Relaxed structures: Sb6S2Se2Te5

In Sb6S2Se2Te5, every Sb atom was replaced by Sc, Ga, In or Bi. Each began in the structure of Sb6S2Se2Te5, and the atoms and the lattice relaxed within its symmetry.

Sb6S2Se2Te5 (C2/m), relaxed in rev-vdW-DF2 (VASP):
{"group": "C2/m", "cell": {"a": 21.575, "b": 4.167, "c": 10.358, "beta": 104.4}, "sites": [["S", "4i", 0.2389, 0, 0.678], ["Sb", "4i", 0.0319, 0, 0.7996], ["Sb", "4i", 0.1405, 0.5, 0.1863], ["Sb", "4i", 0.2039, 0.5, 0.8161], ["Se", "4i", 0.1656, 0, 0.9895], ["Te", "2b", 0, 0.5, 0], ["Te", "4i", 0.0723, 0.5, 0.6273], ["Te", "4i", 0.1062, 0, 0.365]]}

Sc6S2Se2Te5 (C2/m), relaxed in rev-vdW-DF2 (VASP):
{"group": "C2/m", "cell": {"a": 20.515, "b": 3.953, "c": 10.257, "beta": 104.59}, "sites": [["S", "4i", 0.2384, 0, 0.7064], ["Sc", "4i", 0.0345, 0, 0.8114], ["Sc", "4i", 0.1407, 0.5, 0.1799], ["Sc", "4i", 0.2053, 0.5, 0.8248], ["Se", "4i", 0.1658, 0, 0.9958], ["Te", "2b", 0, 0.5, 0], ["Te", "4i", 0.0739, 0.5, 0.6523], ["Te", "4i", 0.1022, 0, 0.3434]]}

Ga6S2Se2Te5 (C2/m), relaxed in rev-vdW-DF2 (VASP):
{"group": "C2/m", "cell": {"a": 20.327, "b": 3.791, "c": 10.427, "beta": 104.54}, "sites": [["Ga", "4i", 0.0281, 0, 0.8152], ["Ga", "4i", 0.146, 0.5, 0.195], ["Ga", "4i", 0.2162, 0.5, 0.7553], ["S", "4i", 0.2436, 0, 0.6447], ["Se", "4i", 0.183, 0, 0.0541], ["Te", "2b", 0, 0.5, 0], ["Te", "4i", 0.0823, 0.5, 0.6873], ["Te", "4i", 0.0958, 0, 0.3488]]}

In6S2Se2Te5 (C2/m), relaxed in rev-vdW-DF2 (VASP):
{"group": "C2/m", "cell": {"a": 21.521, "b": 4.149, "c": 9.773, "beta": 104.1}, "sites": [["In", "4i", 0.0259, 0, 0.7881], ["In", "4i", 0.1425, 0.5, 0.1922], ["In", "4i", 0.2095, 0.5, 0.8041], ["S", "4i", 0.2397, 0, 0.6729], ["Se", "4i", 0.1711, 0, 0.0051], ["Te", "2b", 0, 0.5, 0], ["Te", "4i", 0.077, 0.5, 0.6434], ["Te", "4i", 0.1055, 0, 0.3668]]}

Bi6S2Se2Te5 (C2/m), relaxed in rev-vdW-DF2 (VASP):
{"group": "C2/m", "cell": {"a": 22.163, "b": 4.273, "c": 10.511, "beta": 104.62}, "sites": [["Bi", "4i", 0.0317, 0, 0.7962], ["Bi", "4i", 0.14, 0.5, 0.1889], ["Bi", "4i", 0.2036, 0.5, 0.8133], ["S", "4i", 0.2381, 0, 0.6753], ["Se", "4i", 0.1655, 0, 0.9903], ["Te", "2b", 0, 0.5, 0], ["Te", "4i", 0.0722, 0.5, 0.6259], ["Te", "4i", 0.1057, 0, 0.3673]]}

In6S2Se2Te5 (C2/m), held on the lattice of Sb6S2Se2Te5, relaxed in r2SCAN+D3(BJ) (VASP):
{"group": "C2/m", "cell": {"a": 21.412, "b": 4.137, "c": 10.482, "beta": 104.24}, "sites": [["In", "4i", 0.0208, 0, 0.7934], ["In", "4i", 0.1452, 0.5, 0.1851], ["In", "4i", 0.2085, 0.5, 0.8145], ["S", "4i", 0.2364, 0, 0.6934], ["Se", "4i", 0.174, 0, 0.0136], ["Te", "2b", 0, 0.5, 0], ["Te", "4i", 0.0765, 0.5, 0.6719], ["Te", "4i", 0.109, 0, 0.3461]]}

In6S2Se2Te5 (C2/m), held on the lattice of Sb6S2Se2Te5, relaxed in rev-vdW-DF2 (VASP):
{"group": "C2/m", "cell": {"a": 21.574, "b": 4.167, "c": 10.357, "beta": 104.4}, "sites": [["In", "4i", 0.0236, 0, 0.7925], ["In", "4i", 0.1438, 0.5, 0.1875], ["In", "4i", 0.2088, 0.5, 0.8122], ["S", "4i", 0.2378, 0, 0.6878], ["Se", "4i", 0.1723, 0, 0.01], ["Te", "2b", 0, 0.5, 0], ["Te", "4i", 0.0766, 0.5, 0.6598], ["Te", "4i", 0.1074, 0, 0.3544]]}
